Relaxed structures: InGa2P3

In InGa2P3, every P atom was replaced by As or Sb. Each began in the structure of InGa2P3, and the atoms and the lattice relaxed within its symmetry.

InGa2P3 (C222), relaxed in r2SCAN:
{"group": "C222", "cell": {"a": 5.598, "b": 16.786, "c": 5.616}, "sites": [["Ga", "2a", 0, 0, 0], ["Ga", "2c", 0, 0.5, 0.5], ["Ga", "4g", 0, 0.3365, 0], ["In", "4h", 0, 0.1662, 0.5], ["P", "4k", 0.25, 0.25, 0.7771], ["P", "8l", 0.2392, 0.421, 0.2426]]}

InGa2As3 (C222), relaxed in r2SCAN:
{"group": "C222", "cell": {"a": 5.81, "b": 17.421, "c": 5.827}, "sites": [["As", "4k", 0.25, 0.25, 0.7759], ["As", "8l", 0.2401, 0.4207, 0.2434], ["Ga", "2a", 0, 0, 0], ["Ga", "2c", 0, 0.5, 0.5], ["Ga", "4g", 0, 0.3365, 0], ["In", "4h", 0, 0.1665, 0.5]]}

InGa2As3 (C222), relaxed in PBEsol:
{"group": "C222", "cell": {"a": 5.798, "b": 17.388, "c": 5.814}, "sites": [["As", "4k", 0.25, 0.25, 0.7761], ["As", "8l", 0.2403, 0.4207, 0.2436], ["Ga", "2a", 0, 0, 0], ["Ga", "2c", 0, 0.5, 0.5], ["Ga", "4g", 0, 0.3366, 0], ["In", "4h", 0, 0.1666, 0.5]]}

InGa2Sb3 (C222), relaxed in r2SCAN:
{"group": "C222", "cell": {"a": 6.271, "b": 18.804, "c": 6.285}, "sites": [["Ga", "2a", 0, 0, 0], ["Ga", "2c", 0, 0.5, 0.5], ["Ga", "4g", 0, 0.3365, 0], ["In", "4h", 0, 0.1668, 0.5], ["Sb", "4k", 0.25, 0.25, 0.7734], ["Sb", "8l", 0.2415, 0.4202, 0.2448]]}

InGa2As3 (C222), held on the lattice of InGa2P3, relaxed in r2SCAN:
{"group": "C222", "cell": {"a": 5.598, "b": 16.786, "c": 5.616}, "sites": [["As", "4k", 0.25, 0.25, 0.7803], ["As", "8l", 0.2406, 0.421, 0.244], ["Ga", "2a", 0, 0, 0], ["Ga", "2c", 0, 0.5, 0.5], ["Ga", "4g", 0, 0.3376, 0], ["In", "4h", 0, 0.1675, 0.5]]}

InGa2As3 (C222), held on the lattice of InGa2P3, relaxed in PBEsol:
{"group": "C222", "cell": {"a": 5.58, "b": 16.732, "c": 5.596}, "sites": [["As", "4k", 0.25, 0.25, 0.7817], ["As", "8l", 0.2413, 0.421, 0.2447], ["Ga", "2a", 0, 0, 0], ["Ga", "2c", 0, 0.5, 0.5], ["Ga", "4g", 0, 0.3382, 0], ["In", "4h", 0, 0.1681, 0.5]]}
